Computed properties of Li2ZnSnSe2Te2 (C2)

This crystal was built from Cu2CdGeSe2Te2 (C2) by replacing Cu by Li, then replacing Ge by Sn, then replacing Cd by Zn.

Method
Structure relaxed by r2SCAN in our DFT code. Relaxed separately: the hybrid HSE06 (VASP) and PBEsol (our DFT code).

Computing times, on virtual CPUs of a shared Intel Xeon server
Method | k-points | One run
r2SCAN (our DFT code) | 5×5×5 | 3.3 min on 1 CPU
PBEsol (our DFT code) | 5×5×5 | 1.8 min on 1 CPU
r2SCAN+rVV10 (our DFT code) | 5×5×5 | 1.7 min on 1 CPU
B3PW91 (VASP) | 3×3×3 | not given
HSE06 (VASP) | 3×3×3 | not given
One run is the wall time to compute the 8-atom cell from scratch, at fixed geometry with those k-points, plus any analysis of its bands, orbitals and charges, which differs between methods. Semilocal runs correct the energies, forces and stresses of B3PW91 (VASP) and HSE06 (VASP) for a coarse k-mesh, and a single run's time leaves them out.

Spin-orbit coupling is left out of the properties listed below, though the crystal holds Te. The HSE06 k-mesh is coarse, which can put its gap about 0.05 eV off.

Structure
The crystal is monoclinic, C2 (No. 5), with a = 13.827 Å, b = 5.962 Å, c = 5.917 Å, β = 115.0°. Its sites are Li 4c (0.2499, 0.003, 0.293); Sn 2b (0, 0.018, 1/2); Se 4c (0.1185, 0.260, 0.361); Zn 2a (0, 0.489, 0); Te 4c (0.3688, 0.247, 0.113). Li has 2 Se at 2.53 to 2.54 and 2 Te at 2.72 to 2.74 Å; Zn has 2 Se at 2.48 and 2 Te at 2.67 Å; Sn has 2 Se at 2.57 and 2 Te at 2.77 Å.

Stability
At 0 K, r2SCAN finds no imaginary vibration at the zone centre.

Properties
Property | Method and value
Band gap (eV) | r2SCAN gives 1.21, HSE06 gives 1.72, PBEsol gives 0.78
Formation energy (eV/atom) | r2SCAN gives −0.794, HSE06 gives −0.793, PBEsol gives −0.634
Volume per atom (Å³) | r2SCAN gives 27.63, HSE06 gives 27.66, PBEsol gives 26.92
Bulk modulus (GPa) | PBEsol gives 33
Harmonic-mean electron mass (m_e) | HSE06 gives 0.188, PBEsol gives 0.139
Harmonic-mean hole mass (m_e) | HSE06 gives 0.51, PBEsol gives 0.46

In r2SCAN the gap is direct; the valence edge is mainly Te p and Se p. OFR2 in the program VASP has no result, as its relaxation didn't settle in 14 steps.